Mg4Zn4Te7Se (Pm)

This crystal was modelled from MgZnO2 (P3m1; itself made from ZnO by substitution) by replacing O by Se, then replacing 87.5% of the Se by Te in an ordered pattern.

How was it computed?
PBE: plane-wave DFT (VASP), gave the structure
HSE06@PBE: hybrid DFT (GPAW), at the PBE geometry
PET-OMat-S+D3(BJ): machine-learned potential, relaxed for itself

Computing times, on virtual CPUs of a shared server
Method | k-points | One run
PBE (VASP) | 6×4×2 | not given
HSE06@PBE (GPAW) | 3×2×1 | 3.2 min on 4 CPUs
PET-OMat-S+D3(BJ) | n/a | under 1 s on 1 CPU
One run is the wall time to compute the 16-atom cell from scratch, at fixed geometry with those k-points, plus any analysis of its bands, orbitals and charges, which differs between methods.

Spin-orbit coupling is left out of the properties listed below, though the crystal holds Te.

What does the calculation predict?
Method | Band gap (eV) | Formation energy (eV/atom) | Volume per atom (Å³) | Bulk modulus (GPa)
PBE | 1.10 | −0.668 | 31.15 | n/a
HSE06@PBE | 1.86 | n/a | n/a | n/a
PET-OMat-S+D3(BJ) | n/a | −0.599 | 29.81 | 42

In PBE the gap is direct in this ordered cell; the valence edge is mainly Te p.

What is known of its stability?
At 0 K, PET-OMat-S+D3(BJ) finds no imaginary vibration in a supercell of 32 atoms. Its PBE energy of mixing from MgZnSe2 and MgZnTe2 in the P3m1 structure is +25 meV/atom.

Where are the atoms?
Monoclinic, Pm (No. 6), with a = 7.665 Å, b = 4.434 Å, c = 14.668 Å, β = 90.0°
Te 1b (0.497, 1/2, 0.4230), 1a (0.002, 0, 0.4253), 1b (0.835, 1/2, 0.1885), 1b (0.496, 1/2, 0.9542), 1a (0.002, 0, 0.9494), 1b (0.831, 1/2, 0.6864), 1a (0.335, 0, 0.6879)
Se 1a (0.334, 0, 0.1892)
Mg 1b (0.499, 1/2, 0.7616), 1a (0.000, 0, 0.7573), 1b (0.832, 1/2, 0.4943), 1a (0.334, 0, 0.4970)
Zn 1b (0.489, 1/2, 0.2403), 1a (0.014, 0, 0.2425), 1b (0.833, 1/2, 0.0069), 1a (0.331, 0, 0.0176)